Ga3Al4As6Sb (Imm2)

The starting structure is that of AlAs (F-43m), with 3/7 of the Al replaced by Ga and 1/7 of the As replaced by Sb in one ordered arrangement.

We optimised the atoms and lattice with plane-wave HSE06 in VASP, keeping the symmetry. For comparison we relaxed it with r2SCAN (VASP) and the machine-learned potential PET-MAD-S 1.6.

Computing times, on virtual CPUs of a shared Intel Xeon server
Method | k-points | One run
HSE06 (VASP) | 3×3×3 | 22 min on 16 CPUs
r2SCAN (VASP) | 6×6×6 | 3.2 min on 8 CPUs
r2SCAN+rVV10 (VASP) | 6×6×6 | 38 min on 4 CPUs
TASK (VASP) | 6×6×6 | 4 min on 4 CPUs
HSEsol (VASP) | 3×3×3 | 8.9 min on 16 CPUs
PET-MAD-S 1.6 | n/a | under 1 s on 1 CPU
One run is the wall time to compute the 14-atom cell from scratch, at fixed geometry with those k-points, plus any analysis of its bands, orbitals and charges, which differs between methods. Semilocal runs correct the energies, forces and stresses of HSE06 (VASP) for a coarse k-mesh, and a single run's time leaves them out.

Spin-orbit coupling is left out of the properties listed below, though the crystal holds Sb. The HSE06 k-mesh is coarse, which can put its gap about 0.1 eV off.

The crystal is orthorhombic (Imm2). Its primitive cell in extended XYZ format, in Å:
14
Lattice="0 -4.0668 0 -4.0659 0 0 2.033 -2.0334 -20.0834" pbc="T T T"
Al -2.033 -2.033 -2.871
Al 0 -4.067 -5.673
Al -2.033 -2.033 -14.537
Al 0 -4.067 -17.346
Ga 0 -4.067 -0.067
Ga -2.033 -2.033 -8.478
Ga 0 -4.067 -11.286
As -2.033 -4.067 -1.475
As 0 -2.033 -4.272
As -2.033 -4.067 -7.069
As 0 -2.033 -9.883
As 0 -2.033 -15.943
As -2.033 -4.067 -18.742
Sb -2.033 -4.067 -12.901

Property | HSE06 | r2SCAN | PET-MAD-S 1.6
Band gap (eV) | 1.56 | 1.17 | n/a
Formation energy (eV/atom) | −0.509 | −0.494 | −0.488
Volume per atom (Å³) | 23.72 | 23.69 | 23.73
Bulk modulus (GPa) | n/a | n/a | 64
Harmonic-mean electron mass (m_e) | n/a | 0.120 | n/a

In HSE06 the gap is direct; the valence edge is mainly Sb p and As p; the conduction edge is mainly As s and Ga s. PBEsol in the program VASP disagrees on the formation energy, giving −0.327 eV/atom.

At 0 K, PET-MAD-S 1.6 finds no imaginary vibration in a supercell of 56 atoms.